Relaxed structures: TiSnS3Se

In TiSnS3Se, one Sn atom in 4 was replaced by Zr or Sb. All runs used one cell of 24 atoms, in which the atoms and the lattice relaxed.

Zr substituting for Sn in TiSnS3Se (P3m1), 1 in 4, relaxed in PBE+D3(BJ) (VASP):
{"group": "P3m1", "cell": {"a": 7.105, "c": 11.573}, "sites": [["S", "1b", "1/3", "2/3", 0.635], ["S", "1c", "2/3", "1/3", 0.374], ["S", "1c", "2/3", "1/3", 0.8773], ["S", "3d", 0.1666, 0.3332, 0.8759], ["S", "3d", 0.1675, 0.3349, 0.3711], ["S", "3d", 0.3293, 0.1647, 0.636], ["Se", "1b", "1/3", "2/3", 0.1239], ["Se", "3d", 0.3328, 0.1664, 0.1249], ["Sn", "3d", 0.5005, 0.001, 0.5056], ["Ti", "1a", 0, 0, 0.9875], ["Ti", "3d", 0.5, 0, 0.9877], ["Zr", "1a", 0, 0, 0.4987]]}

Sb substituting for Sn in TiSnS3Se (P3m1), 1 in 4, relaxed in PBE+D3(BJ) (VASP):
{"group": "P3m1", "cell": {"a": 7.126, "c": 11.547}, "sites": [["S", "1b", "1/3", "2/3", 0.6341], ["S", "1c", "2/3", "1/3", 0.3724], ["S", "1c", "2/3", "1/3", 0.877], ["S", "3d", 0.1666, 0.3332, 0.8767], ["S", "3d", 0.169, 0.3381, 0.3702], ["S", "3d", 0.3382, 0.1691, 0.6363], ["Sb", "1a", 0, 0, 0.5035], ["Se", "1b", "1/3", "2/3", 0.1242], ["Se", "3d", 0.3335, 0.1667, 0.1247], ["Sn", "3d", 0, 0.5, 0.5034], ["Ti", "1a", 0, 0, 0.9888], ["Ti", "3d", 0.0001, 0.5, 0.9887]]}
